Relaxed structures: TaMoRuPt

In TaMoRuPt, every Ru atom was replaced by Cu or Rh. Each began in the structure of TaMoRuPt, and the atoms and the lattice relaxed within its symmetry.

TaMoRuPt (Pmmm), relaxed in PBEsol (VASP):
{"group": "Pmmm", "cell": {"a": 3.889, "b": 3.926, "c": 3.955}, "sites": [["Mo", "1g", 0, 0.5, 0.5], ["Pt", "1f", 0.5, 0.5, 0], ["Ru", "1d", 0.5, 0, 0.5], ["Ta", "1a", 0, 0, 0]]}

TaMoRuPt (Pmmm), relaxed in BEEF-vdW (VASP):
{"group": "Pmmm", "cell": {"a": 3.94, "b": 3.977, "c": 4.012}, "sites": [["Mo", "1g", 0, 0.5, 0.5], ["Pt", "1f", 0.5, 0.5, 0], ["Ru", "1d", 0.5, 0, 0.5], ["Ta", "1a", 0, 0, 0]]}

TaMoRuPt (Pmmm), relaxed in LDA (Quantum ESPRESSO):
{"group": "Pmmm", "cell": {"a": 3.866, "b": 3.9, "c": 3.925}, "sites": [["Mo", "1g", 0, 0.5, 0.5], ["Pt", "1f", 0.5, 0.5, 0], ["Ru", "1d", 0.5, 0, 0.5], ["Ta", "1a", 0, 0, 0]]}

TaMoRuPt (Pmmm), relaxed in WC (SIESTA):
{"group": "Pmmm", "cell": {"a": 3.898, "b": 3.938, "c": 3.963}, "sites": [["Mo", "1g", 0, 0.5, 0.5], ["Pt", "1f", 0.5, 0.5, 0], ["Ru", "1d", 0.5, 0, 0.5], ["Ta", "1a", 0, 0, 0]]}

TaMoCuPt (Pmmm), relaxed in PBEsol (VASP):
{"group": "Pmmm", "cell": {"a": 3.754, "b": 3.919, "c": 4.009}, "sites": [["Cu", "1g", 0, 0.5, 0.5], ["Mo", "1f", 0.5, 0.5, 0], ["Pt", "1d", 0.5, 0, 0.5], ["Ta", "1a", 0, 0, 0]]}

TaMoCuPt (Pmmm), relaxed in BEEF-vdW (VASP):
{"group": "Pmmm", "cell": {"a": 3.781, "b": 3.993, "c": 4.086}, "sites": [["Cu", "1g", 0, 0.5, 0.5], ["Mo", "1f", 0.5, 0.5, 0], ["Pt", "1d", 0.5, 0, 0.5], ["Ta", "1a", 0, 0, 0]]}

TaMoCuPt (Pmmm), relaxed in LDA (Quantum ESPRESSO):
{"group": "Pmmm", "cell": {"a": 3.719, "b": 3.877, "c": 3.988}, "sites": [["Cu", "1g", 0, 0.5, 0.5], ["Mo", "1f", 0.5, 0.5, 0], ["Pt", "1d", 0.5, 0, 0.5], ["Ta", "1a", 0, 0, 0]]}

TaMoCuPt (Pmmm), relaxed in WC (SIESTA):
{"group": "Pmmm", "cell": {"a": 3.755, "b": 3.918, "c": 4.016}, "sites": [["Cu", "1g", 0, 0.5, 0.5], ["Mo", "1f", 0.5, 0.5, 0], ["Pt", "1d", 0.5, 0, 0.5], ["Ta", "1a", 0, 0, 0]]}

TaMoRhPt (Pmmm), relaxed in BEEF-vdW (VASP):
{"group": "Pmmm", "cell": {"a": 3.942, "b": 3.951, "c": 4.036}, "sites": [["Mo", "1f", 0.5, 0.5, 0], ["Pt", "1g", 0, 0.5, 0.5], ["Rh", "1d", 0.5, 0, 0.5], ["Ta", "1a", 0, 0, 0]]}

TaMoRhPt (Pmmm), relaxed in LDA (Quantum ESPRESSO):
{"group": "Pmmm", "cell": {"a": 3.859, "b": 3.87, "c": 3.954}, "sites": [["Mo", "1f", 0.5, 0.5, 0], ["Pt", "1g", 0, 0.5, 0.5], ["Rh", "1d", 0.5, 0, 0.5], ["Ta", "1a", 0, 0, 0]]}

TaMoRhPt (Pmmm), relaxed in WC (SIESTA):
{"group": "Pmmm", "cell": {"a": 3.893, "b": 3.907, "c": 3.986}, "sites": [["Mo", "1f", 0.5, 0.5, 0], ["Pt", "1g", 0, 0.5, 0.5], ["Rh", "1d", 0.5, 0, 0.5], ["Ta", "1a", 0, 0, 0]]}
